Relaxed structures: SnOS

In SnOS, one Sn atom in 8 was replaced by Sc, Zr or Ta. All runs used one cell of 24 atoms, in which the atoms and the lattice relaxed.

Sc substituting for Sn in SnOS (P213), 1 in 8, spin-polarized, relaxed in PBEsol (VASP):
{"group": "R3", "cell": {"a": 8.072, "c": 19.818}, "sites": [["O", "3a", 0, 0, 0.4543], ["O", "3a", 0, 0, 0.9493], ["O", "9b", 0.0991, 0.6973, 0.3493], ["O", "9b", 0.1029, 0.7047, 0.8494], ["S", "3a", 0, 0, 0.292], ["S", "3a", 0, 0, 0.7891], ["S", "9b", 0.0521, 0.4486, 0.7365], ["S", "9b", 0.0546, 0.4452, 0.2363], ["Sc", "3a", 0, 0, 0.1587], ["Sn", "3a", 0, 0, 0.6536], ["Sn", "9b", 0.0374, 0.5759, 0.6146], ["Sn", "9b", 0.0394, 0.5811, 0.1149]]}

Zr substituting for Sn in SnOS (P213), 1 in 8, relaxed in PBEsol (VASP):
{"group": "R3", "cell": {"a": 8.072, "c": 19.964}, "sites": [["O", "3a", 0, 0, 0.4524], ["O", "3a", 0, 0, 0.9508], ["O", "9b", 0.1029, 0.7016, 0.3494], ["O", "9b", 0.1052, 0.7049, 0.8494], ["S", "3a", 0, 0, 0.29], ["S", "3a", 0, 0, 0.7893], ["S", "9b", 0.0515, 0.4481, 0.2365], ["S", "9b", 0.053, 0.4525, 0.7368], ["Sn", "3a", 0, 0, 0.6533], ["Sn", "9b", 0.0388, 0.5785, 0.1144], ["Sn", "9b", 0.04, 0.58, 0.6154], ["Zr", "3a", 0, 0, 0.1586]]}

Ta substituting for Sn in SnOS (P213), 1 in 8, relaxed in PBEsol (VASP):
{"group": "R3", "cell": {"a": 8.037, "c": 20.383}, "sites": [["O", "3a", 0, 0, 0.4479], ["O", "3a", 0, 0, 0.9547], ["O", "9b", 0.1089, 0.7083, 0.3494], ["O", "9b", 0.1204, 0.705, 0.8487], ["S", "3a", 0, 0, 0.2858], ["S", "3a", 0, 0, 0.7916], ["S", "9b", 0.0497, 0.4571, 0.2357], ["S", "9b", 0.0606, 0.4596, 0.739], ["Sn", "3a", 0, 0, 0.6522], ["Sn", "9b", 0.0367, 0.5787, 0.1135], ["Sn", "9b", 0.0401, 0.5795, 0.6168], ["Ta", "3a", 0, 0, 0.1587]]}
